Relaxed structures: YScInN3

One point defect at a time was put into YScInN3: Y vacancy; Sc-on-In antisite. The perfect cell has 24 atoms. Its lattice was held, and the atoms relaxed.

YScInN3 (P3m1), relaxed in LDA (VASP):
{"group": "P3m1", "cell": {"a": 3.298, "c": 7.882}, "sites": [["In", "1c", "2/3", "1/3", 0.6619], ["N", "1a", 0, 0, 0.4897], ["N", "1b", "1/3", "2/3", 0.8273], ["N", "1c", "2/3", "1/3", 0.1781], ["Sc", "1b", "1/3", "2/3", 0.3415], ["Y", "1a", 0, 0, 0.0015]]}

A neutral Y vacancy in YScInN3 (P3m1), 24-atom cell, relaxed in LDA (VASP):
{"group": "P3m1", "cell": {"a": 6.596, "c": 7.882}, "sites": [["In", "1b", "1/3", "2/3", 0.3472], ["In", "3d", 0.3254, 0.1627, 0.3303], ["N", "1a", 0, 0, 0.5146], ["N", "1b", "1/3", "2/3", 0.8253], ["N", "1c", "2/3", "1/3", 0.1697], ["N", "3d", 0.0024, 0.5012, 0.5086], ["N", "3d", 0.1733, 0.3466, 0.1837], ["N", "3d", 0.3527, 0.1763, 0.8065], ["Sc", "1c", "2/3", "1/3", 0.6552], ["Sc", "3d", 0.1618, 0.3237, 0.6678], ["Y", "3d", 0.5002, 0.0005, 0.9996]]}

A neutral Sc-on-In antisite in YScInN3 (P3m1), 24-atom cell, relaxed in LDA (VASP):
{"group": "P3m1", "cell": {"a": 6.596, "c": 7.882}, "sites": [["In", "3d", 0.5, 0.0001, 0.3382], ["N", "1a", 0, 0, 0.8223], ["N", "1b", "1/3", "2/3", 0.1752], ["N", "1c", "2/3", "1/3", 0.5071], ["N", "3d", 0.1626, 0.3252, 0.5095], ["N", "3d", 0.3235, 0.1617, 0.1736], ["N", "3d", 0.5002, 0.0004, 0.8215], ["Sc", "1a", 0, 0, 0.339], ["Sc", "1b", "1/3", "2/3", 0.6576], ["Sc", "3d", 0.3327, 0.1664, 0.6591], ["Y", "1c", "2/3", "1/3", 0.9996], ["Y", "3d", 0.1665, 0.3331, 0.9979]]}
